Relaxed structures: PtGe

Biaxial strain was applied to PtGe in the (001) plane. Positive strain is tensile. The atoms and the rest of the lattice relaxed, so that the only stress is the imposed one.

PtGe (Pnma), relaxed in r2SCAN+D3(BJ)-ATM (our DFT code):
{"group": "Pnma", "cell": {"a": 5.759, "b": 3.707, "c": 6.094}, "sites": [["Ge", "4c", 0.1861, 0.75, 0.5873], ["Pt", "4c", 0.0018, 0.25, 0.8072]]}

PtGe (Pnma), relaxed in mBEEF (VASP):
{"group": "Pnma", "cell": {"a": 5.659, "b": 3.709, "c": 6.038}, "sites": [["Ge", "4c", 0.1872, 0.75, 0.5882], ["Pt", "4c", 0.0004, 0.75, 0.1929]]}

PtGe (Pnma), relaxed in HSE12s (our DFT code):
{"group": "Pnma", "cell": {"a": 5.758, "b": 3.675, "c": 6.114}, "sites": [["Ge", "4c", 0.1856, 0.75, 0.5867], ["Pt", "4c", 0.0032, 0.25, 0.8081]]}

PtGe (Pnma), -3% biaxial strain in the (001) plane, relaxed in r2SCAN (our DFT code):
{"group": "Pnma", "cell": {"a": 5.603, "b": 3.606, "c": 6.334}, "sites": [["Ge", "4c", 0.1863, 0.75, 0.5818], ["Pt", "4c", 0.0018, 0.25, 0.8069]]}

PtGe (Pnma), -3% biaxial strain in the (001) plane, relaxed in PBEsol (our DFT code):
{"group": "Pnma", "cell": {"a": 5.567, "b": 3.603, "c": 6.293}, "sites": [["Ge", "4c", 0.1836, 0.75, 0.5831], ["Pt", "4c", 0.0008, 0.75, 0.1906]]}

PtGe (Pnma), -3% biaxial strain in the (001) plane, relaxed in r2SCAN+D3(BJ)-ATM (our DFT code):
{"group": "Pnma", "cell": {"a": 5.587, "b": 3.595, "c": 6.313}, "sites": [["Ge", "4c", 0.1852, 0.75, 0.5817], ["Pt", "4c", 0.001, 0.25, 0.8075]]}

PtGe (Pnma), -3% biaxial strain in the (001) plane, relaxed in HSE12s (our DFT code):
{"group": "Pnma", "cell": {"a": 5.585, "b": 3.565, "c": 6.308}, "sites": [["Ge", "4c", 0.184, 0.75, 0.5812], ["Pt", "4c", 0.0014, 0.25, 0.809]]}

PtGe (Pnma), -1.5% biaxial strain in the (001) plane, relaxed in r2SCAN (our DFT code):
{"group": "Pnma", "cell": {"a": 5.689, "b": 3.662, "c": 6.217}, "sites": [["Ge", "4c", 0.1865, 0.75, 0.5847], ["Pt", "4c", 0.0018, 0.25, 0.8068]]}

PtGe (Pnma), -1.5% biaxial strain in the (001) plane, relaxed in PBEsol (our DFT code):
{"group": "Pnma", "cell": {"a": 5.653, "b": 3.659, "c": 6.176}, "sites": [["Ge", "4c", 0.1841, 0.75, 0.586], ["Pt", "4c", 0.0013, 0.75, 0.1907]]}

PtGe (Pnma), -1.5% biaxial strain in the (001) plane, relaxed in r2SCAN+D3(BJ)-ATM (our DFT code):
{"group": "Pnma", "cell": {"a": 5.673, "b": 3.651, "c": 6.195}, "sites": [["Ge", "4c", 0.1857, 0.75, 0.5846], ["Pt", "4c", 0.0008, 0.25, 0.8073]]}

PtGe (Pnma), -1.5% biaxial strain in the (001) plane, relaxed in HSE12s (our DFT code):
{"group": "Pnma", "cell": {"a": 5.671, "b": 3.62, "c": 6.208}, "sites": [["Ge", "4c", 0.1849, 0.75, 0.584], ["Pt", "4c", 0.0022, 0.25, 0.8085]]}

PtGe (Pnma), +1.5% biaxial strain in the (001) plane, relaxed in r2SCAN (our DFT code):
{"group": "Pnma", "cell": {"a": 5.862, "b": 3.773, "c": 6.022}, "sites": [["Ge", "4c", 0.1865, 0.75, 0.5898], ["Pt", "4c", 0.0047, 0.25, 0.8066]]}

PtGe (Pnma), +1.5% biaxial strain in the (001) plane, relaxed in PBEsol (our DFT code):
{"group": "Pnma", "cell": {"a": 5.825, "b": 3.77, "c": 5.972}, "sites": [["Ge", "4c", 0.1849, 0.75, 0.5918], ["Pt", "4c", 0.0004, 0.25, 0.809]]}

PtGe (Pnma), +1.5% biaxial strain in the (001) plane, relaxed in r2SCAN+D3(BJ)-ATM (our DFT code):
{"group": "Pnma", "cell": {"a": 5.846, "b": 3.762, "c": 6.001}, "sites": [["Ge", "4c", 0.1861, 0.75, 0.5899], ["Pt", "4c", 0.0036, 0.25, 0.807]]}

PtGe (Pnma), +1.5% biaxial strain in the (001) plane, relaxed in HSE12s (our DFT code):
{"group": "Pnma", "cell": {"a": 5.844, "b": 3.731, "c": 6.026}, "sites": [["Ge", "4c", 0.1859, 0.75, 0.5891], ["Pt", "4c", 0.0048, 0.25, 0.8078]]}

PtGe (Pnma), +3% biaxial strain in the (001) plane, relaxed in r2SCAN (our DFT code):
{"group": "Pnma", "cell": {"a": 5.949, "b": 3.829, "c": 5.935}, "sites": [["Ge", "4c", 0.1855, 0.75, 0.592], ["Pt", "4c", 0.0078, 0.25, 0.8068]]}

PtGe (Pnma), +3% biaxial strain in the (001) plane, relaxed in PBEsol (our DFT code):
{"group": "Pnma", "cell": {"a": 5.911, "b": 3.826, "c": 5.881}, "sites": [["Ge", "4c", 0.1846, 0.75, 0.5945], ["Pt", "4c", 0.0024, 0.25, 0.8091]]}

PtGe (Pnma), +3% biaxial strain in the (001) plane, relaxed in LDA (GPAW):
{"group": "Pnma", "cell": {"a": 5.87, "b": 3.791, "c": 5.839}, "sites": [["Ge", "4c", 0.1849, 0.75, 0.5941], ["Pt", "4c", 0.0026, 0.25, 0.809]]}

PtGe (Pnma), +3% biaxial strain in the (001) plane, relaxed in r2SCAN+D3(BJ)-ATM (our DFT code):
{"group": "Pnma", "cell": {"a": 5.932, "b": 3.817, "c": 5.914}, "sites": [["Ge", "4c", 0.1854, 0.75, 0.5921], ["Pt", "4c", 0.0063, 0.25, 0.8071]]}

PtGe (Pnma), +3% biaxial strain in the (001) plane, relaxed in mBEEF (VASP):
{"group": "Pnma", "cell": {"a": 5.831, "b": 3.817, "c": 5.877}, "sites": [["Ge", "4c", 0.1931, 0.75, 0.5985], ["Pt", "4c", 0.0024, 0.25, 0.8058]]}

PtGe (Pnma), +3% biaxial strain in the (001) plane, relaxed in HSE12s (our DFT code):
{"group": "Pnma", "cell": {"a": 5.93, "b": 3.786, "c": 5.937}, "sites": [["Ge", "4c", 0.1858, 0.75, 0.5916], ["Pt", "4c", 0.0069, 0.25, 0.8076]]}

PtGe (Pnma), +3% biaxial strain in the (001) plane, relaxed in HSE06 (our DFT code):
{"group": "Pnma", "cell": {"a": 5.932, "b": 3.803, "c": 5.938}, "sites": [["Ge", "4c", 0.1856, 0.75, 0.5923], ["Pt", "4c", 0.0064, 0.25, 0.808]]}

PtGe (Pnma), +3% biaxial strain in the (001) plane, other dimensions held, relaxed in r2SCAN (our DFT code):
{"group": "Pnma", "cell": {"a": 5.949, "b": 3.829, "c": 6.115}, "sites": [["Ge", "4c", 0.1881, 0.75, 0.5898], ["Pt", "4c", 0.0116, 0.25, 0.805]]}

PtGe (Pnma), +3% biaxial strain in the (001) plane, other dimensions held, relaxed in PBEsol (our DFT code):
{"group": "Pnma", "cell": {"a": 5.911, "b": 3.826, "c": 6.068}, "sites": [["Ge", "4c", 0.1869, 0.75, 0.5915], ["Pt", "4c", 0.0062, 0.25, 0.8074]]}

PtGe (Pnma), +3% biaxial strain in the (001) plane, other dimensions held, relaxed in r2SCAN+D3(BJ)-ATM (our DFT code):
{"group": "Pnma", "cell": {"a": 5.932, "b": 3.817, "c": 6.094}, "sites": [["Ge", "4c", 0.1878, 0.75, 0.5897], ["Pt", "4c", 0.0101, 0.25, 0.8054]]}

PtGe (Pnma), +3% biaxial strain in the (001) plane, other dimensions held, relaxed in HSE12s (our DFT code):
{"group": "Pnma", "cell": {"a": 5.93, "b": 3.786, "c": 6.115}, "sites": [["Ge", "4c", 0.1877, 0.75, 0.5895], ["Pt", "4c", 0.011, 0.25, 0.8065]]}
